Relaxed structures: CoCuIn3

Films of CoCuIn3 with (11-20) faces were cut to different thicknesses. Each has the bulk's composition, and bare surfaces. The in-plane lattice was held at the bulk's, and all atoms relaxed.

CoCuIn3 (P3m1), relaxed in r2SCAN:
{"group": "P3m1", "cell": {"a": 4.426, "c": 5.328}, "sites": [["Co", "1a", 0, 0, 0.1289], ["Cu", "1b", "1/3", "2/3", 0.8546], ["In", "1a", 0, 0, 0.6364], ["In", "1b", "1/3", "2/3", 0.3496], ["In", "1c", "2/3", "1/3", 0.0306]]}

CoCuIn3 (P3m1), relaxed in PBEsol:
{"group": "P3m1", "cell": {"a": 4.4, "c": 5.302}, "sites": [["Co", "1a", 0, 0, 0.1289], ["Cu", "1b", "1/3", "2/3", 0.8553], ["In", "1a", 0, 0, 0.6362], ["In", "1b", "1/3", "2/3", 0.3504], ["In", "1c", "2/3", "1/3", 0.0292]]}

The (11-20) surface of CoCuIn3 (P3m1), 4.4 Å film, relaxed in r2SCAN:
10
Lattice="5.3278 0 0 0 7.667 0 0 0 15.1997" pbc="T T F"
In 5.074 1.102 6.127
In 3.472 3.933 6.419
In 1.977 6.387 6.523
Cu 0.759 3.969 6.674
Co 4.7 6.333 6.94
Co 4.7 2.499 8.26
Cu 0.759 0.135 8.526
In 1.977 2.553 8.677
In 3.472 0.1 8.781
In 5.074 4.936 9.073

The (11-20) surface of CoCuIn3 (P3m1), 4.4 Å film, relaxed in PBEsol:
10
Lattice="5.302 0 0 0 7.6212 0 0 0 15.1997" pbc="T T F"
In 5.083 1.115 6.147
In 3.444 3.904 6.437
In 1.961 6.353 6.508
Cu 0.749 3.931 6.668
Co 4.669 6.291 6.915
Co 4.669 2.48 8.285
Cu 0.749 0.12 8.531
In 1.961 2.542 8.691
In 3.444 0.093 8.763
In 5.083 4.926 9.052

The (11-20) surface of CoCuIn3 (P3m1), 6.6 Å film, relaxed in r2SCAN:
15
Lattice="5.3278 0 0 0 7.667 0 0 0 17.3993" pbc="T T F"
In 1.922 6.435 6.33
In 5.094 1.236 6.367
In 3.477 3.923 6.403
Cu 0.784 3.814 6.59
Co 4.643 6.391 6.631
Cu 0.733 0.046 8.7
In 2.011 2.525 8.7
Co 4.701 2.477 8.7
In 5.238 5.082 8.7
In 3.426 7.607 8.7
Cu 0.784 3.814 10.81
Co 4.643 6.391 10.769
In 5.094 1.236 11.032
In 3.477 3.923 10.996
In 1.922 6.435 11.069

The (11-20) surface of CoCuIn3 (P3m1), 6.6 Å film, relaxed in PBEsol:
15
Lattice="5.302 0 0 0 7.6212 0 0 0 17.3993" pbc="T T F"
In 1.913 6.4 6.342
In 5.08 1.233 6.375
In 3.455 3.897 6.427
Cu 0.778 3.794 6.587
Co 4.618 6.35 6.645
Cu 0.723 0.047 8.7
In 1.994 2.508 8.7
Co 4.669 2.462 8.7
In 5.241 5.048 8.7
In 3.403 7.558 8.7
Cu 0.778 3.794 10.812
Co 4.618 6.35 10.754
In 5.08 1.233 11.024
In 3.455 3.897 10.973
In 1.913 6.4 11.057

The (11-20) surface of CoCuIn3 (P3m1), 8.8 Å film, relaxed in r2SCAN:
20
Lattice="5.3278 0 0 0 7.667 0 0 0 19.599" pbc="T T F"
In 5.087 1.215 6.319
In 1.935 6.442 6.313
In 3.484 3.964 6.41
Cu 0.76 3.893 6.603
Co 4.67 6.379 6.664
In 1.964 2.526 8.597
Co 4.654 2.503 8.612
In 3.442 7.607 8.693
Cu 0.768 7.659 8.663
In 5.203 5.091 8.784
In 5.203 1.257 10.815
Cu 0.768 3.826 10.936
In 3.442 3.773 10.906
Co 4.654 6.337 10.987
In 1.964 6.359 11.002
Co 4.67 2.546 12.935
Cu 0.76 0.06 12.996
In 3.484 0.13 13.189
In 1.935 2.609 13.286
In 5.087 5.049 13.28

The (11-20) surface of CoCuIn3 (P3m1), 8.8 Å film, relaxed in PBEsol:
20
Lattice="5.302 0 0 0 7.6212 0 0 0 19.599" pbc="T T F"
In 5.062 1.217 6.329
In 1.93 6.413 6.334
In 3.461 3.94 6.43
Cu 0.754 3.872 6.609
Co 4.647 6.341 6.684
In 1.953 2.507 8.601
Co 4.628 2.485 8.62
Cu 0.761 7.614 8.656
In 3.422 7.556 8.709
In 5.195 5.054 8.79
In 5.195 1.244 10.809
In 3.422 3.745 10.889
Cu 0.761 3.804 10.943
In 1.953 6.318 10.998
Co 4.628 6.295 10.979
Co 4.647 2.53 12.915
Cu 0.754 0.061 12.99
In 3.461 0.129 13.169
In 1.93 2.602 13.265
In 5.062 5.027 13.27
